SrCaVMnO6 (Pmmm)

SrCaVMnO6 was derived from Sr2TiMnO6 (P4/mmm; itself made from SrTiO3 by substitution) by replacing 50% of the Sr by Ca in an ordered pattern, then replacing Ti by V.

Method
We optimised the atoms and lattice with plane-wave PBEsol in VASP, keeping the symmetry. For comparison we relaxed it with the machine-learned potential MACE-MPA-0.

Computing times, on virtual CPUs of a shared server
Method | k-points | One run
PBEsol (VASP) | 6×6×8 | 4.7 min on 6 CPUs
MACE-MPA-0 | n/a | under 1 s on 1 CPU
One run is the wall time to compute the 10-atom cell from scratch, at fixed geometry with those k-points, plus any analysis of its bands, orbitals and charges, which differs between methods.

A machine-learned potential finds that this structure, once disturbed, distorts and gains at least 40 meV per atom. PBEsol often misses the gap of magnetic compounds like this one. The spins were started parallel, and another order may lie lower.

Properties
Property | Method and value
Volume per atom (Å³) | MACE-MPA-0 gives 11.73

Stability
At 0 K, MACE-MPA-0 finds it unstable, with imaginary vibration at the zone centre (down to 207i cm⁻¹).

Structure
data_SrCaVMnO6
_symmetry_space_group_name_H-M 'Pmmm'
_symmetry_Int_Tables_number 47
_cell_length_a 3.804
_cell_length_b 5.292
_cell_length_c 5.312
_cell_angle_alpha 90
_cell_angle_beta 90
_cell_angle_gamma 90
loop_
_atom_site_label
_atom_site_fract_x
_atom_site_fract_y
_atom_site_fract_z
O1 0.5 0.2526 0.2469
O2 0 0.5 0.5
O3 0 0 0
V1 0.5 0 0
Mn1 0.5 0.5 0.5
Ca1 0 0.5 0
Sr1 0 0 0.5